Relaxed structures: TaNbP2

Films of TaNbP2 with (010) faces were cut to different thicknesses. Each has the bulk's composition, and bare surfaces. Indices refer to the conventional cell of the ordered crystal (Pmm2). On the tetragonal axes of the simpler crystal in which Nb and Ta aren't told apart, (010) is of the type {100}. The in-plane lattice was held at the bulk's, and all atoms relaxed.

TaNbP2 (Pmm2), relaxed in PBEsol (GPAW):
{"group": "Pmm2", "cell": {"a": 3.316, "b": 3.316, "c": 11.291}, "sites": [["Nb", "1a", 0, 0, 0.4997], ["Nb", "1b", 0, 0.5, 0.2496], ["P", "1a", 0, 0, 0.9176], ["P", "1b", 0, 0.5, 0.6672], ["P", "1c", 0.5, 0, 0.1677], ["P", "1d", 0.5, 0.5, 0.4173], ["Ta", "1c", 0.5, 0, 0.7503], ["Ta", "1d", 0.5, 0.5, 0.0002]]}

The (010) surface of TaNbP2 (Pmm2), 5.0 Å film, relaxed in PBEsol (GPAW):
12
Lattice="3.3159 0 0 0 11.291 0 0 0 16.3163" pbc="T T F"
P 1.658 6.747 6.507
Nb 0 8.58 6.53
P 0 3.811 6.579
Ta 1.658 11.059 6.574
P 0 0.804 8.158
Ta 1.658 2.803 8.158
Nb 0 5.707 8.158
P 1.658 9.287 8.158
P 0 3.811 9.737
Ta 1.658 11.059 9.742
P 1.658 6.747 9.809
Nb 0 8.58 9.787

The (010) surface of TaNbP2 (Pmm2), 8.3 Å film, relaxed in PBEsol (GPAW):
20
Lattice="3.3159 0 0 0 11.291 0 0 0 19.6326" pbc="T T F"
P 0 3.775 6.515
P 1.658 6.783 6.518
Nb 0 8.609 6.561
Ta 1.658 11.071 6.582
P 0 0.878 8.104
Ta 1.658 2.828 8.14
Nb 0 5.654 8.071
P 1.658 9.359 8.227
P 0 3.777 9.816
P 1.658 6.508 9.816
Nb 0 8.403 9.816
Ta 1.658 11.289 9.816
P 1.658 9.359 11.405
P 0 0.878 11.529
Ta 1.658 2.828 11.492
Nb 0 5.654 11.562
P 0 3.775 13.118
P 1.658 6.783 13.115
Nb 0 8.609 13.071
Ta 1.658 11.071 13.05

The (010) surface of TaNbP2 (Pmm2), 11.6 Å film, relaxed in PBEsol (GPAW):
28
Lattice="3.3159 0 0 0 11.291 0 0 0 22.9489" pbc="T T F"
P 0 3.788 6.509
P 1.658 6.783 6.514
Nb 0 8.612 6.588
Ta 1.658 11.065 6.592
P 0 0.875 8.104
Ta 1.658 2.824 8.119
Nb 0 5.666 8.061
P 1.658 9.359 8.248
Ta 1.658 0.002 9.818
P 0 3.759 9.785
P 1.658 6.538 9.805
Nb 0 8.434 9.85
P 0 0.939 11.474
Ta 1.658 2.826 11.474
Nb 0 5.627 11.474
P 1.658 9.402 11.474
Ta 1.658 0.002 13.131
P 1.658 6.538 13.144
Nb 0 8.434 13.099
P 0 3.759 13.164
P 1.658 9.359 14.701
P 0 0.875 14.845
Ta 1.658 2.824 14.83
Nb 0 5.666 14.888
P 0 3.788 16.44
P 1.658 6.783 16.435
Nb 0 8.612 16.361
Ta 1.658 11.065 16.357

The (010) surface of TaNbP2 (Pmm2), 14.9 Å film, relaxed in PBEsol (GPAW):
36
Lattice="3.3159 0 0 0 11.291 0 0 0 26.2652" pbc="T T F"
P 0 3.791 6.496
P 1.658 6.787 6.506
Nb 0 8.614 6.592
Ta 1.658 11.066 6.6
Nb 0 5.668 8.05
P 0 0.876 8.11
Ta 1.658 2.828 8.105
P 1.658 9.355 8.255
Ta 1.658 0 9.824
P 0 3.763 9.774
P 1.658 6.537 9.795
Nb 0 8.436 9.865
P 0 0.937 11.472
Ta 1.658 2.823 11.452
Nb 0 5.634 11.46
P 1.658 9.401 11.492
Ta 1.658 0.006 13.133
P 0 3.747 13.133
P 1.658 6.567 13.133
Nb 0 8.457 13.133
P 0 0.937 14.793
Ta 1.658 2.823 14.813
Nb 0 5.634 14.805
P 1.658 9.401 14.773
Ta 1.658 0 16.442
Nb 0 8.436 16.4
P 0 3.763 16.492
P 1.658 6.537 16.471
P 1.658 9.355 18.01
P 0 0.876 18.156
Ta 1.658 2.828 18.161
Nb 0 5.668 18.216
Nb 0 8.614 19.673
Ta 1.658 11.066 19.665
P 0 3.791 19.769
P 1.658 6.787 19.76
